Monoclinic Cr5Al from first principles

The starting structure is a calculated one from the Alexandria database (agm003203385).

The geometry is from r2SCAN (our DFT code, 500 eV cutoff) under symmetry constraints. Values from the hybrid HSE06 (our DFT code) and PBEsol (our DFT code) follow a separate relaxation.

Computing times, on virtual CPUs of a shared AMD EPYC server
Method | k-points | One run
r2SCAN (our DFT code) | 13×13×7 | 1.7 min on 1 CPU
r2SCAN (VASP) | 13×13×7 | not given
PBEsol (our DFT code) | 13×13×7 | 60 s on 1 CPU
SCAN (VASP) | 13×13×7 | not given
HSE06 (our DFT code) | 11×11×6 | 49 s on 6 CPUs
RPA@r2SCAN (VASP) | n/a | not given
One run is the wall time to compute the 6-atom cell from scratch, at fixed geometry with those k-points, plus any analysis of its bands, orbitals and charges, which differs between methods. The RPA's time for a cell covers about twenty starts of its program, on the primitive cell and several k-meshes, which count as one run.

The properties listed below are for a state with no moment on Cr. Bulk Cr5Al was computed without spin, since parallel spins gain little or nothing in it. At its relaxed geometry under PBEsol, an antiparallel start keeps its moments and ends about 5 meV per magnetic atom lower, which may be the k-mesh's error, so whether it is magnetic is left open. HSE06 tends to make a metal's bands too wide and its moments too large, so a GGA is often nearer to measurement. The density of states is a broadened average over interpolated bands, and can be 20% or more from the value at the Fermi level itself.

The crystal is monoclinic (C2/m). Its primitive cell in extended XYZ format, in Å:
6
Lattice="4.5184 -1.4274 0.0002 4.5184 1.4274 0.0002 -1.8493 0 5.4759" pbc="T T T"
Al -0.925 0 2.738
Cr 0 0 0
Cr 1.674 0 3.671
Cr 5.514 0 1.805
Cr 2.681 0 0.843
Cr 4.506 0 4.633

Property | Method and value
Formation energy (eV/atom) | r2SCAN gives 0.174, HSE06 gives 0.817, PBEsol gives −0.029
Volume per atom (Å³) | r2SCAN gives 11.77, HSE06 gives 11.60, PBEsol gives 11.60
Bulk modulus (GPa) | r2SCAN gives 237, HSE06 gives 245, PBEsol gives 239
Density of states at E_F (states/eV per atom) | r2SCAN gives 0.62, HSE06 gives 0.39, PBEsol gives 0.69
Shear modulus (GPa) | r2SCAN gives 123, HSE06 gives 143, PBEsol gives 116
Debye temperature from elasticity (K) | r2SCAN gives 623, HSE06 gives 669, PBEsol gives 605

It has no band gap in r2SCAN, and the states at the Fermi level are mainly Cr d. It has none in HSE06 either. The machine-learned potential PET-OMat-S disagrees on the bulk modulus, giving 155 GPa.

At 0 K, PBEsol finds no imaginary vibration at the zone centre. In r2SCAN it is unstable against its elements. The RPA's numerical error is about 5 meV per atom in a crystal with a clear gap and 15 in one without, or at times three times that, so it doesn't resolve smaller differences. Its formation energies count from magnetic elements whose own energies can be 0.1 to 0.2 eV per atom off. In RPA@r2SCAN (VASP), at the r2SCAN geometry, this crystal's formation energy from the elements is −0.029 eV/atom.